Relaxed structures: Mo4S5Se3

In Mo4S5Se3, one S atom in 15 (site 5 of 5) was replaced by P, Sb or Bi. All runs used one cell of 36 atoms, in which the atoms and the lattice relaxed.

P substituting for S (site 5 of 5) in Mo4S5Se3 (P3m1), 1 in 15, relaxed in PBE+D3(BJ):
{"group": "P31m", "cell": {"a": 5.547, "c": 24.359}, "sites": [["Mo", "1a", 0, 0, 0.377], ["Mo", "1a", 0, 0, 0.8786], ["Mo", "2b", "1/3", "2/3", 0.3775], ["Mo", "2b", "1/3", "2/3", 0.8786], ["Mo", "3c", 0, 0.3333, 0.1224], ["Mo", "3c", 0, 0.3337, 0.6241], ["P", "1a", 0, 0, 0.5603], ["S", "1a", 0, 0, 0.0589], ["S", "1a", 0, 0, 0.186], ["S", "1a", 0, 0, 0.6873], ["S", "2b", "1/3", "2/3", 0.0589], ["S", "2b", "1/3", "2/3", 0.186], ["S", "2b", "1/3", "2/3", 0.5614], ["S", "2b", "1/3", "2/3", 0.6878], ["S", "3c", 0, 0.3333, 0.9414], ["Se", "3c", 0, 0.331, 0.447], ["Se", "3c", 0, 0.3333, 0.8082], ["Se", "3c", 0, 0.334, 0.3074]]}

Sb substituting for S (site 5 of 5) in Mo4S5Se3 (P3m1), 1 in 15, spin-polarized, relaxed in PBE+D3(BJ):
{"group": "P31m", "cell": {"a": 5.557, "c": 24.69}, "sites": [["Mo", "1a", 0, 0, 0.3723], ["Mo", "1a", 0, 0, 0.8806], ["Mo", "2b", "1/3", "2/3", 0.3717], ["Mo", "2b", "1/3", "2/3", 0.8805], ["Mo", "3c", 0, 0.3333, 0.1207], ["Mo", "3c", 0, 0.3403, 0.6316], ["S", "1a", 0, 0, 0.0581], ["S", "1a", 0, 0, 0.1833], ["S", "1a", 0, 0, 0.6911], ["S", "2b", "1/3", "2/3", 0.0582], ["S", "2b", "1/3", "2/3", 0.1834], ["S", "2b", "1/3", "2/3", 0.5687], ["S", "2b", "1/3", "2/3", 0.6948], ["S", "3c", 0, 0.3335, 0.9423], ["Sb", "1a", 0, 0, 0.551], ["Se", "3c", 0, 0.3326, 0.3031], ["Se", "3c", 0, 0.3329, 0.8111], ["Se", "3c", 0, 0.3346, 0.4408]]}

Bi substituting for S (site 5 of 5) in Mo4S5Se3 (P3m1), 1 in 15, spin-polarized, relaxed in PBE+D3(BJ):
{"group": "P31m", "cell": {"a": 5.547, "c": 25.015}, "sites": [["Bi", "1a", 0, 0, 0.549], ["Mo", "1a", 0, 0, 0.3684], ["Mo", "1a", 0, 0, 0.882], ["Mo", "2b", "1/3", "2/3", 0.3675], ["Mo", "2b", "1/3", "2/3", 0.8819], ["Mo", "3c", 0, 0.3333, 0.1196], ["Mo", "3c", 0, 0.3397, 0.6365], ["S", "1a", 0, 0, 0.0577], ["S", "1a", 0, 0, 0.1814], ["S", "1a", 0, 0, 0.6949], ["S", "2b", "1/3", "2/3", 0.0577], ["S", "2b", "1/3", "2/3", 0.1815], ["S", "2b", "1/3", "2/3", 0.5738], ["S", "2b", "1/3", "2/3", 0.6985], ["S", "3c", 0, 0.3335, 0.9431], ["Se", "3c", 0, 0.3322, 0.2998], ["Se", "3c", 0, 0.3329, 0.8134], ["Se", "3c", 0, 0.3361, 0.4359]]}
